Relaxed structures: WSTe

In WSTe, every W atom was replaced by Nb, Sn or Re. Each began in the structure of WSTe, and the atoms and the lattice relaxed within its symmetry.

WSTe (Cm), relaxed in r2SCAN+rVV10:
{"group": "Cm", "cell": {"a": 27.912, "b": 3.345, "c": 5.769, "beta": 101.36}, "sites": [["S", "2a", 0.0649, 0.5, 0.898], ["S", "2a", 0.3256, 0, 0.9968], ["S", "2a", 0.434, 0.5, 0.5996], ["S", "2a", 0.4368, 0, 0.104], ["Te", "2a", 0.0508, 0, 0.3867], ["Te", "2a", 0.1863, 0, 0.5165], ["Te", "2a", 0.1903, 0.5, 0.0157], ["Te", "2a", 0.3116, 0.5, 0.4829], ["W", "2a", 0.1191, 0, 0.7936], ["W", "2a", 0.1191, 0.5, 0.2741], ["W", "2a", 0.3807, 0.5, 0.2081], ["W", "2a", 0.3808, 0, 0.7241]]}

WSTe (Cm), relaxed in rVV10:
{"group": "Cm", "cell": {"a": 27.941, "b": 3.398, "c": 5.855, "beta": 101.42}, "sites": [["S", "2a", 0.0638, 0.5, 0.8978], ["S", "2a", 0.3252, 0, 0.9964], ["S", "2a", 0.4349, 0.5, 0.5996], ["S", "2a", 0.4378, 0, 0.104], ["Te", "2a", 0.0494, 0, 0.3864], ["Te", "2a", 0.187, 0, 0.5173], ["Te", "2a", 0.1913, 0.5, 0.0163], ["Te", "2a", 0.3108, 0.5, 0.4823], ["W", "2a", 0.1188, 0, 0.7945], ["W", "2a", 0.1188, 0.5, 0.2737], ["W", "2a", 0.381, 0.5, 0.2076], ["W", "2a", 0.3811, 0, 0.7241]]}

NbSTe (Cm), relaxed in r2SCAN+rVV10:
{"group": "Cm", "cell": {"a": 27.293, "b": 3.507, "c": 6.076, "beta": 100.46}, "sites": [["Nb", "2a", 0.117, 0, 0.8113], ["Nb", "2a", 0.1176, 0.5, 0.2667], ["Nb", "2a", 0.3814, 0.5, 0.1904], ["Nb", "2a", 0.3836, 0, 0.7296], ["S", "2a", 0.063, 0.5, 0.9029], ["S", "2a", 0.3244, 0, 0.9952], ["S", "2a", 0.4332, 0.5, 0.5801], ["S", "2a", 0.4396, 0, 0.0988], ["Te", "2a", 0.0492, 0, 0.4022], ["Te", "2a", 0.1853, 0, 0.5159], ["Te", "2a", 0.1934, 0.5, 0.0208], ["Te", "2a", 0.3121, 0.5, 0.4861]]}

NbSTe (Cm), relaxed in rVV10:
{"group": "Cm", "cell": {"a": 27.247, "b": 3.548, "c": 6.144, "beta": 99.85}, "sites": [["Nb", "2a", 0.1166, 0, 0.8157], ["Nb", "2a", 0.1175, 0.5, 0.271], ["Nb", "2a", 0.3815, 0.5, 0.1861], ["Nb", "2a", 0.3841, 0, 0.7246], ["S", "2a", 0.0621, 0.5, 0.9093], ["S", "2a", 0.3241, 0, 0.9929], ["S", "2a", 0.4339, 0.5, 0.5751], ["S", "2a", 0.4406, 0, 0.0919], ["Te", "2a", 0.0477, 0, 0.4088], ["Te", "2a", 0.1862, 0, 0.5179], ["Te", "2a", 0.1947, 0.5, 0.0225], ["Te", "2a", 0.3111, 0.5, 0.4842]]}

SnSTe (Cm), relaxed in r2SCAN+rVV10:
{"group": "Cm", "cell": {"a": 27.782, "b": 3.909, "c": 6.673, "beta": 102.09}, "sites": [["S", "2a", 0.0535, 0.5, 0.1677], ["S", "2a", 0.3075, 0, 0.6922], ["S", "2a", 0.4358, 0, 0.7455], ["S", "2a", 0.4436, 0.5, 0.2439], ["Sn", "2a", 0.1003, 0, 0.3895], ["Sn", "2a", 0.1175, 0.5, 0.9204], ["Sn", "2a", 0.3857, 0, 0.0486], ["Sn", "2a", 0.3909, 0.5, 0.5233], ["Te", "2a", 0.0484, 0, 0.7036], ["Te", "2a", 0.1784, 0.5, 0.4998], ["Te", "2a", 0.2452, 0, 0.8759], ["Te", "2a", 0.2934, 0.5, 0.1895]]}

SnSTe (Cm), relaxed in rVV10:
{"group": "Cm", "cell": {"a": 28.083, "b": 4.007, "c": 6.783, "beta": 102.51}, "sites": [["S", "2a", 0.0515, 0.5, 0.1753], ["S", "2a", 0.3059, 0, 0.659], ["S", "2a", 0.4414, 0, 0.7496], ["S", "2a", 0.4466, 0.5, 0.2534], ["Sn", "2a", 0.0972, 0, 0.4011], ["Sn", "2a", 0.1173, 0.5, 0.9351], ["Sn", "2a", 0.3922, 0.5, 0.5324], ["Sn", "2a", 0.3923, 0, 0.0476], ["Te", "2a", 0.0467, 0, 0.7207], ["Te", "2a", 0.1778, 0.5, 0.4992], ["Te", "2a", 0.2459, 0, 0.854], ["Te", "2a", 0.2854, 0.5, 0.1727]]}

ReSTe (Cm), unstable to distortion according to a learned potential, relaxed in rVV10:
{"group": "Cm", "cell": {"a": 27.026, "b": 3.241, "c": 6.219, "beta": 100.82}, "sites": [["Re", "2a", 0.1166, 0, 0.8384], ["Re", "2a", 0.1178, 0.5, 0.2203], ["Re", "2a", 0.382, 0.5, 0.1787], ["Re", "2a", 0.3833, 0, 0.7587], ["S", "2a", 0.0551, 0.5, 0.8968], ["S", "2a", 0.3231, 0, 0.9937], ["S", "2a", 0.4302, 0.5, 0.5737], ["S", "2a", 0.4426, 0, 0.0994], ["Te", "2a", 0.0558, 0, 0.4143], ["Te", "2a", 0.1777, 0, 0.5209], ["Te", "2a", 0.199, 0.5, 0.0249], ["Te", "2a", 0.3168, 0.5, 0.4803]]}
